Relaxed structures: ZrTiN2

Films of ZrTiN2 with (11-20) faces were cut to different thicknesses. Each has the bulk's composition, and bare surfaces. Indices refer to the conventional cell of the ordered crystal (R-3m). On the cubic axes of the simpler crystal in which Ti and Zr aren't told apart, (11-20) is of the type {110}. The in-plane lattice was held at the bulk's, and all atoms relaxed.

The (11-20) surface of ZrTiN2 (R-3m), 4.7 Å film, relaxed in PBEsol (Quantum ESPRESSO):
12
Lattice="5.3601 0.0006 0 -1.8006 5.0697 0 0 0 16.1085" pbc="T T F"
N 0.992 1.264 6.545
N 2.568 3.806 6.545
Zr -0.9 2.535 6.566
Ti 2.68 0 6.734
Zr 0 0 8.054
N 3.516 1.281 8.054
Ti 1.78 2.535 8.054
N 0.044 3.79 8.054
Ti 2.68 0 9.374
Zr -0.9 2.535 9.542
N 0.992 1.264 9.563
N 2.568 3.806 9.563

The (11-20) surface of ZrTiN2 (R-3m), 6.2 Å film, relaxed in PBEsol (Quantum ESPRESSO):
16
Lattice="5.3601 0.0006 0 -1.8006 5.0697 0 0 0 17.6628" pbc="T T F"
N 0.98 1.267 6.558
Zr -0.9 2.535 6.555
N 2.579 3.803 6.558
Ti 2.68 0 6.769
Ti 1.78 2.535 7.943
Zr 0 0 8.023
N 3.503 1.266 8.006
N 0.056 3.804 8.006
Zr -0.9 2.535 9.64
Ti 2.68 0 9.72
N 0.956 1.27 9.656
N 2.603 3.801 9.656
Ti 1.78 2.535 10.893
Zr 0 0 11.108
N 3.479 1.268 11.105
N 0.08 3.802 11.105

The (11-20) surface of ZrTiN2 (R-3m), 7.8 Å film, relaxed in PBEsol (Quantum ESPRESSO):
20
Lattice="5.3601 0.0006 0 -1.8006 5.0697 0 0 0 19.217" pbc="T T F"
N 0.982 1.27 6.558
Zr -0.9 2.535 6.567
N 2.578 3.8 6.558
Ti 2.68 0 6.777
Ti 1.78 2.535 7.919
Zr 0 0 7.977
N 3.5 1.262 8.028
N 0.06 3.808 8.028
Ti 2.68 0 9.609
N 0.973 1.282 9.609
Zr -0.9 2.535 9.609
N 2.587 3.788 9.609
Zr 0 0 11.24
N 3.5 1.262 11.189
N 0.06 3.808 11.189
Ti 1.78 2.535 11.298
Ti 2.68 0 12.44
Zr -0.9 2.535 12.65
N 0.982 1.27 12.659
N 2.578 3.8 12.659

The (11-20) surface of ZrTiN2 (R-3m), 9.3 Å film, relaxed in PBEsol (Quantum ESPRESSO):
24
Lattice="5.3601 0.0006 0 -1.8006 5.0697 0 0 0 20.7713" pbc="T T F"
N 0.988 1.264 6.557
Zr -0.9 2.535 6.573
N 2.572 3.806 6.557
Ti 2.68 0 6.76
Ti 1.78 2.535 7.941
Zr 0 0 7.989
N 3.501 1.261 8.032
N 0.058 3.809 8.032
Ti 2.68 0 9.589
N 0.966 1.294 9.62
Zr -0.9 2.535 9.584
N 2.593 3.776 9.62
Zr 0 0 11.188
N 3.494 1.241 11.151
Ti 1.78 2.535 11.183
N 0.066 3.829 11.151
N 0.959 1.275 12.739
N 2.601 3.796 12.739
Ti 2.68 0 12.83
Zr -0.9 2.535 12.782
Ti 1.78 2.535 14.011
Zr 0 0 14.198
N 3.472 1.271 14.214
N 0.088 3.799 14.214
